Relaxed structures: NaFeAs

In NaFeAs, one Fe atom in 8 was replaced by Mg or Co. All runs used one cell of 24 atoms, in which the atoms and the lattice relaxed.

Co substituting for Fe in NaFeAs (P4/nmm), 1 in 8, relaxed in PBEsol (VASP):
{"group": "I-4m2", "cell": {"a": 7.75, "c": 13.626}, "sites": [["As", "8i", 0, 0.2504, 0.4077], ["As", "8i", 0, 0.2512, 0.9074], ["Co", "2a", 0, 0, 0], ["Fe", "2b", 0, 0, 0.5], ["Fe", "4f", 0, 0.5, 0.5008], ["Fe", "8g", 0.2492, 0.2492, 0], ["Na", "8i", 0, 0.2485, 0.6739], ["Na", "8i", 0, 0.25, 0.1735]]}
